Relaxed structures: W2Mo2S5Se3

In W2Mo2S5Se3, one Mo atom in 4 (next to 5 S and 1 Se) was replaced by Cr or In. All runs used one cell of 24 atoms, in which the atoms and the lattice relaxed.

W2Mo2S5Se3 (Cm), relaxed in PBE+D3(BJ) (VASP):
{"group": "Cm", "cell": {"a": 25.403, "b": 3.202, "c": 5.536, "beta": 102.19}, "sites": [["Mo", "2a", 0.1241, 0.5, 0.9466], ["Mo", "2a", 0.3772, 0, 0.0519], ["S", "2a", 0.0611, 0, 0.7258], ["S", "2a", 0.1871, 0, 0.8486], ["S", "2a", 0.3145, 0.5, 0.1536], ["S", "2a", 0.4389, 0, 0.7741], ["S", "2a", 0.44, 0.5, 0.276], ["Se", "2a", 0.0557, 0.5, 0.2191], ["Se", "2a", 0.1925, 0.5, 0.3506], ["Se", "2a", 0.3079, 0, 0.6494], ["W", "2a", 0.1242, 0, 0.46], ["W", "2a", 0.3771, 0.5, 0.5443]]}

Cr substituting for Mo (next to 5 S and 1 Se) in W2Mo2S5Se3 (Cm), 1 in 4, relaxed in PBE+D3(BJ) (VASP) (doubtful):
24
Lattice="-1.0954 -3.1898 5.4031 1.0935 -3.1898 -5.4035 12.6706 1.5987 -0.143" pbc="T T T"
S 11.924 -1.593 -4.049
Se 5.588 -1.595 -3.562
W 3.706 -3.181 -2.975
W 10.025 -1.592 -2.594
Se 8.165 -3.188 -1.984
S 1.852 -3.137 -1.467
Se 11.51 -3.187 -1.317
Se 11.506 0.002 -1.314
S 4.826 -3.138 -0.863
S 4.827 -0.052 -0.863
Mo 3.167 -4.784 -0.307
Cr 3.174 -1.594 -0.317
Mo 9.471 -3.187 0.177
Mo 9.469 0.003 0.178
S 7.757 -4.78 0.725
S 7.759 -1.592 0.726
S 1.285 -4.784 1.202
S 1.356 -1.594 1.157
S 10.831 -1.591 1.354
Se 4.456 -1.595 1.779
W 2.612 -3.197 2.429
W 8.933 -1.592 2.809
Se 7.07 -3.184 3.419
S 0.758 -3.241 3.936

In substituting for Mo (next to 5 S and 1 Se) in W2Mo2S5Se3 (Cm), 1 in 4, spin-polarized, relaxed in PBE+D3(BJ) (VASP):
24
Lattice="-1.1312 -3.2847 5.5501 1.1309 -3.2848 -5.5503 12.5607 1.6429 -0.2555" pbc="T T T"
S 11.848 -1.64 -4.248
Se 5.537 -1.643 -3.706
W 3.701 -3.31 -3.066
W 9.973 -1.641 -2.748
Se 8.14 -3.283 -2.103
S 1.77 -3.395 -1.633
Se 11.402 -3.284 -1.438
Se 11.409 0.002 -1.44
S 4.89 -3.379 -0.998
Mo 3.162 -4.928 -0.389
In 3.081 -1.643 -0.356
Mo 9.383 -3.284 0.118
Mo 9.389 0.001 0.118
S 7.698 -4.927 0.687
S 7.698 -1.639 0.686
S 1.324 -4.928 1.227
S 1.195 -1.643 1.343
S 10.716 -1.643 1.303
Se 4.461 -1.643 1.92
W 2.569 -3.26 2.484
W 8.839 -1.641 2.803
Se 7.011 -3.284 3.449
S 0.638 -3.175 3.916
S 3.758 -3.193 4.552
